Relaxed structures: MgAl2

The outermost plane of Al on both faces of a (11-20) film of MgAl2 was replaced by Cd, In or Sn. The film has 15 atoms in its cell. They relaxed, at the in-plane lattice that an earlier step gave it.

A (11-20) film of MgAl2, about 7 Å thick ({110} on the underlying cubic axes), relaxed in LDA (VASP):
15
Lattice="7.0908 0 0 0 5.0935 0 0 0 18.8818" pbc="T T F"
Mg 3.545 2.547 6.383
Al 1.098 0.867 6.716
Al 5.992 4.226 6.716
Mg 3.545 0 7.891
Al 5.952 1.706 8.032
Al 1.138 3.387 8.032
Al 1.131 0.86 9.441
Mg 3.545 2.547 9.441
Al 5.96 4.234 9.441
Al 5.952 1.706 10.85
Al 1.138 3.387 10.85
Mg 3.545 0 10.991
Al 1.098 0.867 12.166
Al 5.992 4.226 12.166
Mg 3.545 2.547 12.499

A (11-20) film of MgAl2, about 7 Å thick ({110} on the underlying cubic axes), with Cd for the outermost Al, relaxed in LDA (VASP):
15
Lattice="7.0908 0 0 0 5.0935 0 0 0 19.1168" pbc="T T F"
Mg 3.545 2.547 6.373
Cd 1.179 0.855 6.594
Cd 5.912 4.238 6.594
Mg 3.545 0 7.977
Al 5.943 1.715 8.1
Al 1.147 3.379 8.1
Al 1.142 0.846 9.558
Mg 3.545 2.547 9.558
Al 5.949 4.247 9.558
Al 5.943 1.715 11.017
Al 1.147 3.379 11.017
Mg 3.545 0 11.14
Cd 1.179 0.855 12.523
Cd 5.912 4.238 12.523
Mg 3.545 2.547 12.743

A (11-20) film of MgAl2, about 7 Å thick ({110} on the underlying cubic axes), with In for the outermost Al, relaxed in LDA (VASP):
15
Lattice="7.0908 0 0 0 5.0935 0 0 0 19.1168" pbc="T T F"
In 1.1 0.955 6.455
Mg 3.545 2.547 6.452
In 5.991 4.138 6.455
Mg 3.545 0 8.01
Al 5.933 1.682 8.146
Al 1.158 3.412 8.146
Al 1.146 0.874 9.558
Mg 3.545 2.547 9.558
Al 5.945 4.22 9.558
Al 5.933 1.682 10.971
Al 1.158 3.412 10.971
Mg 3.545 0 11.107
In 1.1 0.955 12.662
Mg 3.545 2.547 12.665
In 5.991 4.138 12.662

A (11-20) film of MgAl2, about 7 Å thick ({110} on the underlying cubic axes), with Sn for the outermost Al, relaxed in LDA (VASP):
15
Lattice="7.0908 0 0 0 5.0935 0 0 0 19.1168" pbc="T T F"
Mg 3.545 2.547 6.517
Sn 1.087 0.981 6.58
Sn 6.004 4.112 6.58
Mg 3.545 0 8.044
Al 5.921 1.623 8.183
Al 1.17 3.471 8.183
Al 1.139 0.889 9.558
Mg 3.545 2.547 9.558
Al 5.952 4.205 9.558
Al 5.921 1.623 10.933
Al 1.17 3.471 10.933
Mg 3.545 0 11.073
Sn 1.087 0.981 12.537
Sn 6.004 4.112 12.537
Mg 3.545 2.547 12.6
